Computed properties of Al3Au2Zn (P4/mmm)

This crystal was built from Mg3Au2Zn (P4/mmm) by replacing Mg by Al.

How was it computed?
r2SCAN: meta-GGA DFT (our DFT code), gave the structure
PBEsol: plane-wave DFT (our DFT code), relaxed for itself

Computing times, on virtual CPUs of a shared AMD EPYC server
Method | k-points | One run
r2SCAN (our DFT code) | 11×11×4 | 38 s on 1 CPU
PBEsol (our DFT code) | 11×11×4 | 21 s on 1 CPU
v2-sregTM (VASP) | 11×11×4 | not given
LAK (VASP) | 11×11×4 | not given
HSE06 (our DFT code) | 9×9×3 | 40 s on 2 CPUs
One run is the wall time to compute the 6-atom cell from scratch, at fixed geometry with those k-points, plus any analysis of its bands, orbitals and charges, which differs between methods.

The cell's proportions changed by 25% as it relaxed. A machine-learned potential finds that this structure, once disturbed, distorts and gains at least 46 meV per atom. The plasma energy is the unscreened one, from the bands' slopes on the Fermi surface, which was sampled on a fine grid of its own, and not on the k-mesh. It is not the plasmon's energy, which is shifted by transitions between bands. Among metals that have been measured, Drude fits to optical data mostly come within 10% of such values for simple and noble metals. They are up to about 40% lower for transition metals and their compounds, and lower still for strongly correlated ones. The mean over directions is a root mean square, and can be far from the value in any one direction: here the values in the basal plane and along c differ by a factor of up to 2.2. Spin-orbit coupling can matter with Au: in tests on metals with 5d elements, it lowered the plasma energy by 5% typically and 17% at most. The product ρλ of resistivity and mean free path follows from the Fermi surface alone, which was sampled on a fine grid of its own, and not on the k-mesh. It assumes one mean free path λ for all electrons, and gives neither ρ nor λ by itself. The smaller it is, the less resistivity a thin film's or wire's surfaces add. As a guide to real films it is rough: among metals that have been measured, fits to resistivity against thickness match it for some, and are larger for most, at times tenfold. The mean over directions is a harmonic one, and can be far from the value in any one direction: here the values in the basal plane and along c differ by a factor of up to 4.1. Spin-orbit coupling can matter with Au: in tests on W and Pt, it raised ρλ by 10 to 25%. The k-mesh alone can make changes of about 3% in the density of states, so its trend here is hardly resolved.

Where are the atoms?
Tetragonal, P4/mmm (No. 123), with a = 3.501 Å, c = 7.977 Å
Al 1a (0, 0, 0), 2g (0, 0, 0.334)
Zn 1d (1/2, 1/2, 1/2)
Au 2h (1/2, 1/2, 0.177)

What does the calculation predict?
Property | r2SCAN | PBEsol
Formation energy (eV/atom) | −0.159 | −0.200
Volume per atom (Å³) | 16.30 | 16.14
Drude plasma energy (mean over directions), in eV | 7.84 | 7.71
Resistivity times mean free path, ρλ (mean over directions), in 10⁻¹⁶ Ω m² | 10.9 | 10.6

It has no band gap in r2SCAN. It has none in HSE06 either. BLYP in the program VASP disagrees on the volume per atom, giving 18.35 Å³.

What is known of its stability?
At 0 K, the machine-learned potential PET-OMAD-S finds almost no stiffness against one strain.